Relaxed structures: Ga2NAs

Biaxial strain was applied to Ga2NAs in the (10-10) plane. Positive strain is tensile. Indices refer to the conventional cell of the ordered crystal (P3m1). The atoms and the rest of the lattice relaxed, so that the only stress is the imposed one.

Ga2NAs (P3m1), relaxed in PBEsol (GPAW):
{"group": "P3m1", "cell": {"a": 3.591, "c": 6.073}, "sites": [["As", "1a", 0, 0, 0.1344], ["Ga", "1a", 0, 0, 0.5423], ["Ga", "1b", "1/3", "2/3", 0.9499], ["N", "1b", "1/3", "2/3", 0.6234]]}

Ga2NAs (P3m1), relaxed in PBE+D3 (CP2K):
{"group": "P3m1", "cell": {"a": 3.607, "c": 6.081}, "sites": [["As", "1a", 0, 0, 0.1332], ["Ga", "1a", 0, 0, 0.5424], ["Ga", "1b", "1/3", "2/3", 0.9491], ["N", "1b", "1/3", "2/3", 0.6253]]}

Ga2NAs (P3m1), -1% biaxial strain in the (10-10) plane, relaxed in PBE (VASP):
{"group": "Cm", "cell": {"a": 6.342, "b": 3.594, "c": 6.037, "beta": 90.04}, "sites": [["As", "2a", 0.0033, 0, 0.1319], ["Ga", "2a", 0.3329, 0, 0.9506], ["Ga", "2a", 0.498, 0.5, 0.5419], ["N", "2a", 0.3325, 0, 0.6256]]}

Ga2NAs (P3m1), -0.5% biaxial strain in the (10-10) plane, relaxed in PBE (VASP):
{"group": "Cm", "cell": {"a": 6.314, "b": 3.612, "c": 6.067, "beta": 90.0}, "sites": [["As", "2a", 0.0015, 0, 0.8681], ["Ga", "2a", 0.333, 0, 0.0497], ["Ga", "2a", 0.4992, 0.5, 0.4583], ["N", "2a", 0.333, 0, 0.3739]]}

Ga2NAs (P3m1), -0.5% biaxial strain in the (10-10) plane, relaxed in PBE+D3 (CP2K):
{"group": "Cm", "cell": {"a": 6.273, "b": 3.589, "c": 6.049, "beta": 90.02}, "sites": [["As", "2a", 0.0011, 0, 0.8668], ["Ga", "2a", 0.3329, 0, 0.0504], ["Ga", "2a", 0.4998, 0.5, 0.4576], ["N", "2a", 0.3329, 0, 0.3752]]}

Ga2NAs (P3m1), +0.5% biaxial strain in the (10-10) plane, relaxed in PBE (VASP):
{"group": "Cm", "cell": {"a": 6.263, "b": 3.648, "c": 6.128, "beta": 90.0}, "sites": [["As", "2a", 0.0014, 0, 0.1317], ["Ga", "2a", 0.1664, 0.5, 0.9496], ["Ga", "2a", 0.4992, 0.5, 0.5414], ["N", "2a", 0.1663, 0.5, 0.6272]]}

Ga2NAs (P3m1), +0.5% biaxial strain in the (10-10) plane, relaxed in PBE+D3 (CP2K):
{"group": "Cm", "cell": {"a": 6.222, "b": 3.625, "c": 6.11, "beta": 90.02}, "sites": [["As", "2a", 0.0011, 0, 0.8668], ["Ga", "2a", 0.1662, 0.5, 0.0515], ["Ga", "2a", 0.4998, 0.5, 0.4575], ["N", "2a", 0.1662, 0.5, 0.3742]]}

Ga2NAs (P3m1), +1% biaxial strain in the (10-10) plane, relaxed in PBE (VASP):
{"group": "Cm", "cell": {"a": 6.24, "b": 3.666, "c": 6.159, "beta": 90.01}, "sites": [["As", "2a", 0.0028, 0, 0.1317], ["Ga", "2a", 0.1661, 0.5, 0.9492], ["Ga", "2a", 0.4985, 0.5, 0.5413], ["N", "2a", 0.166, 0.5, 0.6277]]}

Ga2NAs (P3m1), +1% biaxial strain in the (10-10) plane, relaxed in PBEsol (GPAW):
{"group": "Cm", "cell": {"a": 6.169, "b": 3.627, "c": 6.135, "beta": 90.08}, "sites": [["As", "2a", 0.0031, 0, 0.1343], ["Ga", "2a", 0.166, 0.5, 0.9492], ["Ga", "2a", 0.4989, 0.5, 0.542], ["N", "2a", 0.1653, 0.5, 0.6246]]}

Ga2NAs (P3m1), +1% biaxial strain in the (10-10) plane, relaxed in PBE+D3 (CP2K):
{"group": "Cm", "cell": {"a": 6.198, "b": 3.643, "c": 6.14, "beta": 90.03}, "sites": [["As", "2a", 0.0024, 0, 0.8668], ["Ga", "2a", 0.1659, 0.5, 0.052], ["Ga", "2a", 0.4994, 0.5, 0.4575], ["N", "2a", 0.1657, 0.5, 0.3737]]}

Ga2NAs (P3m1), +1% biaxial strain in the (10-10) plane, other dimensions held, relaxed in PBE (VASP):
{"group": "Cm", "cell": {"a": 6.287, "b": 3.666, "c": 6.159, "beta": 90.0}, "sites": [["As", "2a", 0.0016, 0, 0.1311], ["Ga", "2a", 0.1664, 0.5, 0.9496], ["Ga", "2a", 0.499, 0.5, 0.5414], ["N", "2a", 0.1664, 0.5, 0.6279]]}

Ga2NAs (P3m1), +1% biaxial strain in the (10-10) plane, other dimensions held, relaxed in PBE+D3 (CP2K):
{"group": "Cm", "cell": {"a": 6.247, "b": 3.643, "c": 6.14, "beta": 90.0}, "sites": [["As", "2a", 0.0013, 0, 0.1326], ["Ga", "2a", 0.1662, 0.5, 0.9484], ["Ga", "2a", 0.4996, 0.5, 0.5425], ["N", "2a", 0.1661, 0.5, 0.6264]]}
